Monoclinic TiMo3N4 from first principles

TiMo3N4 was built from HfMo3N4 (P2/m; itself made from MoN by substitution) by replacing Hf by Ti.

The geometry is from PBE (Quantum ESPRESSO, 80 Ry cutoff) under symmetry constraints. Values from the machine-learned potential MACE-MPA-0 follow a separate relaxation.

Computing times, on virtual CPUs of a shared server
Method | k-points | One run
PBE (Quantum ESPRESSO) | 8×13×7 | 3.4 min on 16 CPUs
SCAN (VASP) | 8×13×7 | not given
MACE-MPA-0 | n/a | under 1 s on 1 CPU
One run is the wall time to compute the 8-atom cell from scratch, at fixed geometry with those k-points, plus any analysis of its bands, orbitals and charges, which differs between methods.

A machine-learned potential finds that this structure, once disturbed, distorts and gains at least 6 meV per atom. The density of states is a broadened average over interpolated bands, and can be 20% or more from the value at the Fermi level itself.

The crystal is monoclinic, P2/m (No. 10), with a = 4.944 Å, b = 2.862 Å, c = 5.637 Å, β = 90.1°. Its sites are N 2n (0.168, 1/2, 0.248), 2m (0.664, 0, 0.245); Mo 1a (0, 0, 0), 1c (0, 0, 1/2), 1h (1/2, 1/2, 1/2); Ti 1e (1/2, 1/2, 0).

At 0 K, MACE-MPA-0 finds it unstable, with imaginary vibration in a supercell of 32 atoms (down to 64i cm⁻¹).

Method | Formation energy (eV/atom) | Volume per atom (Å³) | Bulk modulus (GPa) | Density of states at E_F (states/eV per atom)
PBE | −0.725 | 9.97 | n/a | 0.45
MACE-MPA-0 | −0.657 | 9.96 | 372 | n/a

It has no band gap in PBE, and the states at the Fermi level are mainly Mo d.